Relaxed structures: Sn3GeSi2N8

One point defect at a time was put into Sn3GeSi2N8: N vacancy (next to 1 Ge); Si-on-N antisite (next to 1 Ge); Sn-on-Si antisite (4-fold site). The perfect cell has 28 atoms. Its lattice was held, and the atoms relaxed.

Sn3GeSi2N8 (R3m), relaxed in r2SCAN (our DFT code):
{"group": "R3m", "cell": {"a": 5.998, "c": 14.727}, "sites": [["Ge", "3a", 0, 0, 0.9965], ["N", "3a", 0, 0, 0.3736], ["N", "3a", 0, 0, 0.8717], ["N", "9b", 0.0233, 0.5117, 0.3684], ["N", "9b", 0.1709, 0.3418, 0.2155], ["Si", "3a", 0, 0, 0.2538], ["Si", "3a", 0, 0, 0.6266], ["Sn", "9b", 0.0012, 0.5006, 0.1254]]}

Sn3GeSi2N8 (R3m), relaxed in PBEsol (our DFT code):
{"group": "R3m", "cell": {"a": 6.001, "c": 14.748}, "sites": [["Ge", "3a", 0, 0, 0.9966], ["N", "3a", 0, 0, 0.3735], ["N", "3a", 0, 0, 0.8717], ["N", "9b", 0.0237, 0.5118, 0.3682], ["N", "9b", 0.1711, 0.3423, 0.2159], ["Si", "3a", 0, 0, 0.2536], ["Si", "3a", 0, 0, 0.6263], ["Sn", "9b", 0.0012, 0.5006, 0.1253]]}

Sn3GeSi2N8 (R3m), relaxed in optPBE-vdW (VASP):
{"group": "R3m", "cell": {"a": 6.073, "c": 14.921}, "sites": [["Ge", "3a", 0, 0, 0.9964], ["N", "3a", 0, 0, 0.3732], ["N", "3a", 0, 0, 0.8716], ["N", "9b", 0.0247, 0.5124, 0.3683], ["N", "9b", 0.1708, 0.3417, 0.2157], ["Si", "3a", 0, 0, 0.2539], ["Si", "3a", 0, 0, 0.6267], ["Sn", "9b", 0.0013, 0.5006, 0.1254]]}

Sn3GeSi2N8 (R3m), relaxed in r2SCAN+rVV10 (our DFT code):
{"group": "R3m", "cell": {"a": 5.986, "c": 14.703}, "sites": [["Ge", "3a", 0, 0, 0.9966], ["N", "3a", 0, 0, 0.3735], ["N", "3a", 0, 0, 0.8717], ["N", "9b", 0.0231, 0.5116, 0.3684], ["N", "9b", 0.1709, 0.3417, 0.2156], ["Si", "3a", 0, 0, 0.2537], ["Si", "3a", 0, 0, 0.6265], ["Sn", "9b", 0.0012, 0.5006, 0.1254]]}

A neutral N vacancy (next to 1 Ge) in Sn3GeSi2N8 (R3m), 28-atom cell, relaxed in r2SCAN (our DFT code) (doubtful: the result may have an error that comes from the set-up or the analysis):
27
Lattice="-5.9975 0 0 -2.9988 -5.194 0 0 3.4627 9.8182" pbc="T T T"
N -7.402 -4.274 0.501
N -4.593 -4.274 0.501
N -5.998 -1.841 0.501
N -2.999 -1.731 0.626
Sn -7.473 -2.611 1.845
Sn -4.522 -2.611 1.845
Sn -2.999 0.028 1.845
N -2.999 -3.431 3.176
N -4.47 -0.882 3.176
N -1.527 -0.882 3.176
Si -5.998 0 3.759
Si -2.999 -1.731 4.381
Ge -5.998 -3.463 4.754
N -7.62 -2.526 5.432
N -4.375 -2.526 5.432
N -2.999 -0.142 5.432
N -5.998 0 5.51
Sn -7.495 -0.865 6.754
Sn -4.5 -0.865 6.754
Sn -5.998 1.729 6.754
N -2.999 -1.731 7.927
N -5.998 -1.685 8.094
N -4.538 0.843 8.094
N -1.459 0.843 8.094
Si -2.999 1.731 8.662
Si -5.998 0 9.207
Ge -2.999 -1.731 9.747

A neutral N vacancy (next to 1 Ge) in Sn3GeSi2N8 (R3m), 28-atom cell, relaxed in PBEsol (our DFT code) (doubtful: the result may have an error that comes from the set-up or the analysis):
27
Lattice="-6.0007 0 0 -3.0004 -5.1968 0 0 3.4645 9.832" pbc="T T T"
N -7.404 -4.275 0.502
N -4.597 -4.275 0.502
N -6.001 -1.844 0.502
N -3 -1.732 0.629
Sn -7.478 -2.612 1.848
Sn -4.523 -2.612 1.848
Sn -3 0.026 1.848
N -3 -3.429 3.19
N -4.47 -0.884 3.19
N -1.531 -0.884 3.19
Si -6.001 0 3.764
Si -3 -1.732 4.383
Ge -6.001 -3.465 4.745
N -7.622 -2.528 5.432
N -4.379 -2.528 5.432
N -3 -0.14 5.432
N -6.001 0 5.519
Sn -7.499 -0.865 6.761
Sn -4.502 -0.865 6.761
Sn -6.001 1.73 6.761
N -3 -1.732 7.936
N -6.001 -1.683 8.113
N -4.543 0.842 8.113
N -1.458 0.842 8.113
Si -3 1.732 8.673
Si -6.001 0 9.218
Ge -3 -1.732 9.763

A neutral N vacancy (next to 1 Ge) in Sn3GeSi2N8 (R3m), 28-atom cell, relaxed in optPBE-vdW (VASP) (doubtful: the result may have an error that comes from the set-up or the analysis):
27
Lattice="-6.0727 0 0 -3.0363 -5.2591 0 0 3.5061 9.9473" pbc="T T T"
N -7.488 -4.323 0.509
N -4.658 -4.323 0.509
N -6.073 -1.872 0.509
N -3.036 -1.753 0.63
Sn -7.57 -2.642 1.868
Sn -4.575 -2.642 1.868
Sn -3.036 0.024 1.868
N -3.036 -3.476 3.226
N -4.529 -0.891 3.226
N -1.544 -0.891 3.226
Si -6.073 0 3.811
Si -3.036 -1.753 4.45
Ge -6.073 -3.506 4.79
N -7.721 -2.554 5.501
N -4.424 -2.554 5.501
N -3.036 -0.151 5.501
N -6.073 0 5.578
Sn -7.589 -0.876 6.841
Sn -4.556 -0.876 6.841
Sn -6.073 1.751 6.841
N -3.036 -1.753 8.03
N -6.073 -1.706 8.205
N -4.595 0.853 8.205
N -1.477 0.853 8.205
Si -3.036 1.753 8.776
Si -6.073 0 9.329
Ge -3.036 -1.753 9.873

A neutral N vacancy (next to 1 Ge) in Sn3GeSi2N8 (R3m), 28-atom cell, relaxed in r2SCAN+rVV10 (our DFT code) (doubtful: the result may have an error that comes from the set-up or the analysis):
27
Lattice="-5.9861 0 0 -2.9931 -5.1842 0 0 3.4561 9.8018" pbc="T T T"
N -7.389 -4.266 0.499
N -4.583 -4.266 0.499
N -5.986 -1.836 0.499
N -2.993 -1.728 0.626
Sn -7.458 -2.606 1.843
Sn -4.514 -2.606 1.843
Sn -2.993 0.029 1.843
N -2.993 -3.424 3.172
N -4.462 -0.88 3.172
N -1.525 -0.88 3.172
Si -5.986 0 3.753
Si -2.993 -1.728 4.371
Ge -5.986 -3.456 4.744
N -7.603 -2.523 5.422
N -4.369 -2.523 5.422
N -2.993 -0.139 5.422
N -5.986 0 5.501
Sn -7.481 -0.863 6.742
Sn -4.492 -0.863 6.742
Sn -5.986 1.726 6.742
N -2.993 -1.728 7.914
N -5.986 -1.682 8.081
N -4.529 0.841 8.081
N -1.457 0.841 8.081
Si -2.993 1.728 8.648
Si -5.986 0 9.191
Ge -2.993 -1.728 9.732

A neutral Si-on-N antisite (next to 1 Ge) in Sn3GeSi2N8 (R3m), 28-atom cell, spin-polarized, relaxed in r2SCAN (our DFT code) (doubtful: the result may have an error that comes from the set-up or the analysis):
28
Lattice="-5.9975 0 0 -2.9988 -5.194 0 0 3.4627 9.8182" pbc="T T T"
N -7.411 -4.279 0.414
N -4.584 -4.279 0.414
N -5.998 -1.831 0.414
N -2.999 -1.731 0.502
Sn -7.525 -2.581 1.7
Sn -4.47 -2.581 1.7
Sn -2.999 -0.032 1.7
N -2.999 -3.418 3.172
N -4.459 -0.888 3.172
N -1.538 -0.888 3.172
Si -5.998 -3.463 3.285
Si -5.998 0 3.742
Si -2.999 -1.731 4.3
Ge -2.999 1.731 5.421
N -7.652 -2.508 5.51
N -4.343 -2.508 5.51
N -2.999 -0.179 5.51
N -5.998 0 5.507
Sn -7.498 -0.866 6.773
Sn -4.498 -0.866 6.773
Sn -5.998 1.732 6.773
N -2.999 -1.731 7.93
N -5.998 -1.694 8.058
N -4.53 0.847 8.058
N -1.467 0.847 8.058
Si -2.999 1.731 8.546
Si -5.998 0 9.174
Ge -2.999 -1.731 9.709

A neutral Si-on-N antisite (next to 1 Ge) in Sn3GeSi2N8 (R3m), 28-atom cell, spin-polarized, relaxed in PBEsol (our DFT code) (doubtful: the result may have an error that comes from the set-up or the analysis):
28
Lattice="-6.0007 0 0 -3.0004 -5.1968 0 0 3.4645 9.832" pbc="T T T"
N -7.413 -4.28 0.41
N -4.589 -4.28 0.41
N -6.001 -1.834 0.41
N -3 -1.732 0.5
Sn -7.527 -2.583 1.702
Sn -4.474 -2.583 1.702
Sn -3 -0.03 1.702
N -3 -3.418 3.182
N -4.46 -0.889 3.182
N -1.541 -0.889 3.182
Si -6.001 -3.465 3.309
Si -6.001 0 3.745
Si -3 -1.732 4.296
N -7.659 -2.507 5.508
N -4.343 -2.507 5.508
N -3 -0.182 5.508
N -6.001 0 5.515
Ge -3 1.732 5.461
Sn -7.502 -0.867 6.78
Sn -4.5 -0.867 6.78
Sn -6.001 1.733 6.78
N -3 -1.732 7.939
N -6.001 -1.693 8.073
N -4.535 0.846 8.073
N -1.466 0.846 8.073
Si -3 1.732 8.552
Si -6.001 0 9.183
Ge -3 -1.732 9.725

A neutral Si-on-N antisite (next to 1 Ge) in Sn3GeSi2N8 (R3m), 28-atom cell, spin-polarized, relaxed in optPBE-vdW (VASP) (doubtful: the result may have an error that comes from the set-up or the analysis):
28
Lattice="-6.0727 0 0 -3.0363 -5.2591 0 0 3.5061 9.9473" pbc="T T T"
N -7.499 -4.329 0.416
N -4.646 -4.329 0.416
N -6.073 -1.859 0.416
N -3.036 -1.753 0.505
Sn -7.619 -2.613 1.722
Sn -4.527 -2.613 1.722
Sn -3.036 -0.032 1.722
N -3.036 -3.464 3.223
N -4.518 -0.897 3.223
N -1.554 -0.897 3.223
Si -6.073 -3.506 3.327
Si -6.073 0 3.798
Si -3.036 -1.753 4.356
Ge -3.036 1.753 5.493
N -7.751 -2.537 5.579
N -4.394 -2.537 5.579
N -3.036 -0.185 5.579
N -6.073 0 5.58
Sn -7.592 -0.877 6.861
Sn -4.553 -0.877 6.861
Sn -6.073 1.755 6.861
N -3.036 -1.753 8.032
N -6.073 -1.719 8.164
N -4.584 0.859 8.164
N -1.489 0.859 8.164
Si -3.036 1.753 8.659
Si -6.073 0 9.295
Ge -3.036 -1.753 9.833

A neutral Si-on-N antisite (next to 1 Ge) in Sn3GeSi2N8 (R3m), 28-atom cell, spin-polarized, relaxed in r2SCAN+rVV10 (our DFT code) (doubtful: the result may have an error that comes from the set-up or the analysis):
28
Lattice="-5.9861 0 0 -2.9931 -5.1842 0 0 3.4561 9.8018" pbc="T T T"
N -7.397 -4.271 0.413
N -4.575 -4.271 0.413
N -5.986 -1.827 0.413
N -2.993 -1.728 0.501
Sn -7.51 -2.576 1.698
Sn -4.462 -2.576 1.698
Sn -2.993 -0.032 1.698
N -2.993 -3.411 3.165
N -4.451 -0.887 3.165
N -1.535 -0.887 3.165
Si -5.986 -3.456 3.284
Si -5.986 0 3.734
Si -2.993 -1.728 4.292
Ge -2.993 1.728 5.418
N -7.637 -2.503 5.499
N -4.335 -2.503 5.499
N -2.993 -0.179 5.499
N -5.986 0 5.497
Sn -7.483 -0.864 6.762
Sn -4.489 -0.864 6.762
Sn -5.986 1.729 6.762
N -2.993 -1.728 7.918
N -5.986 -1.691 8.045
N -4.522 0.845 8.045
N -1.464 0.845 8.045
Si -2.993 1.728 8.532
Si -5.986 0 9.158
Ge -2.993 -1.728 9.695

A neutral Sn-on-Si antisite (4-fold site) in Sn3GeSi2N8 (R3m), 28-atom cell, relaxed in r2SCAN (our DFT code):
28
Lattice="-5.9975 0 0 -2.9988 -5.194 0 0 3.4627 9.8182" pbc="T T T"
N -7.404 -4.274 0.514
N -4.592 -4.274 0.514
N -5.998 -1.839 0.514
N -2.999 -1.731 0.56
Sn -7.506 -2.592 1.802
Sn -4.49 -2.592 1.802
Sn -2.999 -0.01 1.802
N -5.998 -3.463 3.007
N -2.999 -3.255 3.125
N -4.319 -0.969 3.125
N -1.679 -0.969 3.125
Sn -5.998 0 3.724
Si -2.999 -1.731 4.269
Ge -5.998 -3.463 4.861
N -7.602 -2.536 5.423
N -4.393 -2.536 5.423
N -2.999 -0.121 5.423
N -5.998 0 5.716
Sn -7.506 -0.871 6.792
Sn -4.489 -0.871 6.792
Sn -5.998 1.742 6.792
N -2.999 -1.731 7.952
N -5.998 -1.697 8.104
N -4.528 0.848 8.104
N -1.469 0.848 8.104
Si -2.999 1.731 8.65
Si -5.998 0 9.206
Ge -2.999 -1.731 9.772

A neutral Sn-on-Si antisite (4-fold site) in Sn3GeSi2N8 (R3m), 28-atom cell, relaxed in PBEsol (our DFT code):
28
Lattice="-6.0007 0 0 -3.0004 -5.1968 0 0 3.4645 9.832" pbc="T T T"
N -7.405 -4.275 0.509
N -4.597 -4.275 0.509
N -6.001 -1.843 0.509
N -3 -1.732 0.561
Sn -7.509 -2.594 1.805
Sn -4.492 -2.594 1.805
Sn -3 -0.01 1.805
N -6.001 -3.465 3.012
N -3 -3.255 3.134
N -4.319 -0.971 3.134
N -1.681 -0.971 3.134
Sn -6.001 0 3.726
Si -3 -1.732 4.28
Ge -6.001 -3.465 4.869
N -7.608 -2.536 5.427
N -4.393 -2.536 5.427
N -3 -0.124 5.427
N -6.001 0 5.722
Sn -7.51 -0.871 6.802
Sn -4.492 -0.871 6.802
Sn -6.001 1.743 6.802
N -3 -1.732 7.964
N -6.001 -1.695 8.12
N -4.533 0.848 8.12
N -1.468 0.848 8.12
Si -3 1.732 8.66
Si -6.001 0 9.216
Ge -3 -1.732 9.79

A neutral Sn-on-Si antisite (4-fold site) in Sn3GeSi2N8 (R3m), 28-atom cell, relaxed in optPBE-vdW (VASP):
28
Lattice="-6.0727 0 0 -3.0363 -5.2591 0 0 3.5061 9.9473" pbc="T T T"
N -7.49 -4.325 0.518
N -4.655 -4.325 0.518
N -6.073 -1.869 0.518
N -3.036 -1.753 0.563
Sn -7.6 -2.624 1.826
Sn -4.545 -2.624 1.826
Sn -3.036 -0.011 1.826
N -6.073 -3.506 3.045
N -3.036 -3.292 3.169
N -4.369 -0.984 3.169
N -1.704 -0.984 3.169
Sn -6.073 0 3.773
Si -3.036 -1.753 4.327
Ge -6.073 -3.506 4.923
N -7.704 -2.564 5.492
N -4.441 -2.564 5.492
N -3.036 -0.131 5.492
N -6.073 0 5.792
Sn -7.6 -0.882 6.883
Sn -4.546 -0.882 6.883
Sn -6.073 1.763 6.883
N -3.036 -1.753 8.057
N -6.073 -1.72 8.213
N -4.583 0.86 8.213
N -1.489 0.86 8.213
Si -3.036 1.753 8.766
Si -6.073 0 9.327
Ge -3.036 -1.753 9.901

A neutral Sn-on-Si antisite (4-fold site) in Sn3GeSi2N8 (R3m), 28-atom cell, relaxed in r2SCAN+rVV10 (our DFT code):
28
Lattice="-5.9861 0 0 -2.9931 -5.1842 0 0 3.4561 9.8018" pbc="T T T"
N -7.39 -4.267 0.512
N -4.582 -4.267 0.512
N -5.986 -1.835 0.512
N -2.993 -1.728 0.559
Sn -7.491 -2.587 1.799
Sn -4.481 -2.587 1.799
Sn -2.993 -0.01 1.799
N -5.986 -3.456 3.003
N -2.993 -3.25 3.121
N -4.311 -0.967 3.121
N -1.675 -0.967 3.121
Sn -5.986 0 3.716
Si -2.993 -1.728 4.262
Ge -5.986 -3.456 4.854
N -7.587 -2.532 5.414
N -4.386 -2.532 5.414
N -2.993 -0.12 5.414
N -5.986 0 5.705
Sn -7.492 -0.869 6.781
Sn -4.481 -0.869 6.781
Sn -5.986 1.738 6.781
N -2.993 -1.728 7.939
N -5.986 -1.694 8.091
N -4.519 0.847 8.091
N -1.467 0.847 8.091
Si -2.993 1.728 8.634
Si -5.986 0 9.19
Ge -2.993 -1.728 9.758
